Relaxed structures: Co2FeAl

The amount of Ag in Co2FeAl was varied, by putting it in place of one Co atom in cells of 32, 16 and 8 atoms. In each cell the atoms and the lattice relaxed.

Co2FeAl (Fm-3m), spin-polarized, relaxed in BEEF-vdW (VASP):
{"group": "Fm-3m", "cell": {"a": 5.712}, "sites": [["Al", "4b", 0, 0, 0.5], ["Co", "8c", 0.25, 0.25, 0.25], ["Fe", "4a", 0, 0, 0]]}

Co2FeAl (Fm-3m), spin-polarized, relaxed in AM05 (SIESTA):
{"group": "Fm-3m", "cell": {"a": 5.63}, "sites": [["Al", "4b", 0, 0, 0.5], ["Co", "8c", 0.25, 0.25, 0.25], ["Fe", "4a", 0, 0, 0]]}

Ag substituting for Co in Co2FeAl (Fm-3m), 6.25% Ag, spin-polarized, relaxed in r2SCAN (our DFT code):
{"group": "F-43m", "cell": {"a": 11.43}, "sites": [["Ag", "4a", 0, 0, 0], ["Al", "16e", 0.1236, 0.1236, 0.3764], ["Al", "16e", 0.1295, 0.1295, 0.8706], ["Co", "4b", 0, 0, 0.5], ["Co", "4c", 0.25, 0.25, 0.25], ["Co", "4d", 0.25, 0.25, 0.75], ["Co", "24f", 0, 0, 0.249], ["Co", "24g", 0.0004, 0.25, 0.25], ["Fe", "16e", 0.1246, 0.1246, 0.6246], ["Fe", "16e", 0.1307, 0.1307, 0.1307]]}

Ag substituting for Co in Co2FeAl (Fm-3m), 6.25% Ag, spin-polarized, relaxed in PBEsol (our DFT code):
{"group": "F-43m", "cell": {"a": 11.337}, "sites": [["Ag", "4a", 0, 0, 0], ["Al", "16e", 0.1242, 0.1242, 0.3758], ["Al", "16e", 0.1286, 0.1286, 0.8714], ["Co", "4b", 0, 0, 0.5], ["Co", "4c", 0.25, 0.25, 0.25], ["Co", "4d", 0.25, 0.25, 0.75], ["Co", "24f", 0, 0, 0.2506], ["Co", "24g", 0, 0.25, 0.25], ["Fe", "16e", 0.1246, 0.1246, 0.6246], ["Fe", "16e", 0.1298, 0.1298, 0.1298]]}

Ag substituting for Co in Co2FeAl (Fm-3m), 6.25% Ag, spin-polarized, relaxed in BEEF-vdW (VASP):
{"group": "F-43m", "cell": {"a": 11.522}, "sites": [["Ag", "4a", 0, 0, 0], ["Al", "16e", 0.1241, 0.1241, 0.3759], ["Al", "16e", 0.1291, 0.1291, 0.8709], ["Co", "4b", 0, 0, 0.5], ["Co", "4c", 0.25, 0.25, 0.25], ["Co", "4d", 0.25, 0.25, 0.75], ["Co", "24f", 0, 0, 0.2502], ["Co", "24g", 0.0001, 0.25, 0.25], ["Fe", "16e", 0.1246, 0.1246, 0.6246], ["Fe", "16e", 0.1301, 0.1301, 0.1301]]}

Ag substituting for Co in Co2FeAl (Fm-3m), 6.25% Ag, spin-polarized, relaxed in HSE06 (our DFT code):
{"group": "F-43m", "cell": {"a": 11.495}, "sites": [["Ag", "4a", 0, 0, 0], ["Al", "16e", 0.1233, 0.1233, 0.3767], ["Al", "16e", 0.13, 0.13, 0.87], ["Co", "4b", 0, 0, 0.5], ["Co", "4c", 0.25, 0.25, 0.25], ["Co", "4d", 0.25, 0.25, 0.75], ["Co", "24f", 0, 0, 0.2486], ["Co", "24g", 0.0005, 0.25, 0.25], ["Fe", "16e", 0.1246, 0.1246, 0.6246], ["Fe", "16e", 0.1313, 0.1313, 0.1313]]}

Ag substituting for Co in Co2FeAl (Fm-3m), 12.5% Ag, spin-polarized, relaxed in r2SCAN (our DFT code):
{"group": "P-43m", "cell": {"a": 5.769}, "sites": [["Ag", "1b", 0.5, 0.5, 0.5], ["Al", "4e", 0.2438, 0.2438, 0.2438], ["Co", "1a", 0, 0, 0], ["Co", "3c", 0, 0.5, 0.5], ["Co", "3d", 0, 0, 0.5], ["Fe", "4e", 0.2395, 0.2395, 0.7605]]}

Ag substituting for Co in Co2FeAl (Fm-3m), 12.5% Ag, spin-polarized, relaxed in PBEsol (our DFT code):
{"group": "P-43m", "cell": {"a": 5.713}, "sites": [["Ag", "1b", 0.5, 0.5, 0.5], ["Al", "4e", 0.2443, 0.2443, 0.2443], ["Co", "1a", 0, 0, 0], ["Co", "3c", 0, 0.5, 0.5], ["Co", "3d", 0, 0, 0.5], ["Fe", "4e", 0.2412, 0.2412, 0.7588]]}

Ag substituting for Co in Co2FeAl (Fm-3m), 12.5% Ag, spin-polarized, relaxed in BEEF-vdW (VASP):
{"group": "P-43m", "cell": {"a": 5.807}, "sites": [["Ag", "1b", 0.5, 0.5, 0.5], ["Al", "4e", 0.2438, 0.2438, 0.2438], ["Co", "1a", 0, 0, 0], ["Co", "3c", 0, 0.5, 0.5], ["Co", "3d", 0, 0, 0.5], ["Fe", "4e", 0.2409, 0.2409, 0.7591]]}

Ag substituting for Co in Co2FeAl (Fm-3m), 12.5% Ag, spin-polarized, relaxed in HSE06 (our DFT code):
{"group": "P-43m", "cell": {"a": 5.809}, "sites": [["Ag", "1b", 0.5, 0.5, 0.5], ["Al", "4e", 0.2435, 0.2435, 0.2435], ["Co", "1a", 0, 0, 0], ["Co", "3c", 0, 0.5, 0.5], ["Co", "3d", 0, 0, 0.5], ["Fe", "4e", 0.2381, 0.2381, 0.7619]]}

Ag substituting for Co in Co2FeAl (Fm-3m), 25% Ag, spin-polarized, relaxed in r2SCAN (our DFT code):
8
Lattice="2.8811 0 2.8811 2.8811 0 -2.8811 0 6.0553 0" pbc="T T T"
Co 1.441 1.514 -1.441
Co 1.441 4.541 -1.441
Al 0 3.113 0
Fe 2.881 3.184 0
Fe 0 5.899 0
Al 2.881 5.97 0
Ag 1.441 1.514 1.441
Co 1.441 4.541 1.441

Ag substituting for Co in Co2FeAl (Fm-3m), 25% Ag, spin-polarized, relaxed in PBEsol (our DFT code):
8
Lattice="2.822 0 2.822 2.822 0 -2.822 0 6.092 0" pbc="T T T"
Co 1.411 1.523 -1.411
Co 1.411 4.569 -1.411
Al 0 3.134 0
Fe 2.822 3.194 0
Fe 0 5.944 0
Al 2.822 6.004 0
Ag 1.411 1.523 1.411
Co 1.411 4.569 1.411

Ag substituting for Co in Co2FeAl (Fm-3m), 25% Ag, spin-polarized, relaxed in BEEF-vdW (VASP):
8
Lattice="2.8772 0 2.8772 2.8772 0 -2.8772 0 6.1791 0" pbc="T T T"
Co 1.439 1.545 -1.439
Co 1.439 4.634 -1.439
Al 0 3.189 0
Fe 2.877 3.24 0
Fe 0 6.028 0
Al 2.877 6.08 0
Ag 1.439 1.545 1.439
Co 1.439 4.634 1.439

Ag substituting for Co in Co2FeAl (Fm-3m), 25% Ag, spin-polarized, relaxed in HSE06 (our DFT code):
8
Lattice="2.9428 0 2.9428 2.9428 0 -2.9428 0 6.0106 0" pbc="T T T"
Co 1.471 1.503 -1.471
Co 1.471 4.508 -1.471
Al 0 3.082 0
Fe 2.943 3.178 0
Fe 0 5.838 0
Al 2.943 5.934 0
Ag 1.471 1.503 1.471
Co 1.471 4.508 1.471

Ag substituting for Co in Co2FeAl (Fm-3m), 25% Ag, spin-polarized, relaxed in AM05 (SIESTA):
8
Lattice="2.8313 0 2.8313 2.8313 0 -2.8313 0 6.0706 0" pbc="T T T"
Co 1.416 1.518 -1.416
Co 1.416 4.553 -1.416
Al 0 3.117 0
Fe 2.831 3.183 0
Fe 0 5.923 0
Al 2.831 5.988 0
Ag 1.416 1.518 1.416
Co 1.416 4.553 1.416
